Tetragonal SrCaNi2Si2 from first principles

SrCaNi2Si2 was built from BaCaNi2Si2 (P4mm) by replacing Ba by Sr.

PBEsol: plane-wave DFT, gave the structure
HSE06: hybrid DFT, relaxed for itself
PET-OMat-S: machine-learned potential, relaxed for itself
r2SCAN: meta-GGA DFT, relaxed for itself

Computing times, on virtual CPUs of a shared AMD EPYC server
Method | k-points | One run
PBEsol | 10×10×6 | 42 s on 1 CPU
r2SCAN | 10×10×6 | 44 s on 1 CPU
HSE06 | 8×8×5 | 2.9 min on 4 CPUs
PET-OMat-S | n/a | under 1 s on 1 CPU
One run is the wall time to compute the 6-atom cell from scratch, at fixed geometry with those k-points, plus any analysis of its bands, orbitals and charges, which differs between methods.

The properties listed below are for a state with no moment on Ni. HSE06 tends to make a metal's bands too wide and its moments too large, so a GGA is often nearer to measurement. The density of states is a broadened average over interpolated bands, and can be 20% or more from the value at the Fermi level itself.

{"space_group": "P4mm (No. 99)", "abc_angstrom": [4.066, 4.066, 7.025], "angles": [90, 90, 90], "sites": [["Si", "1a", 0, 0, 0.5146], ["Si", "1b", 0.5, 0.5, 0.832], ["Ca", "1b", 0.5, 0.5, 0.372], ["Ni", "2c", 0, 0.5, 0.674], ["Sr", "1a", 0, 0, 0.0131]]}

Property | PBEsol | HSE06 | PET-OMat-S | r2SCAN
Formation energy (eV/atom) | −0.563 | −0.481 | −0.515 | −0.530
Volume per atom (Å³) | 19.35 | 19.98 | 21.19 | 19.89
Bulk modulus (GPa) | 48 | n/a | 32 | 46
Density of states at E_F (states/eV per atom) | 0.68 | 0.55 | n/a | 0.66
Shear modulus (GPa) | 31 | n/a | 28 | 31
Debye temperature from elasticity (K) | 329 | n/a | 315 | 329
Highest phonon at Γ (cm⁻¹) | 333 | 317 | 342 | 326

It has no band gap in PBEsol. It has none in HSE06 either.

At 0 K, PBEsol finds no imaginary vibration at the zone centre.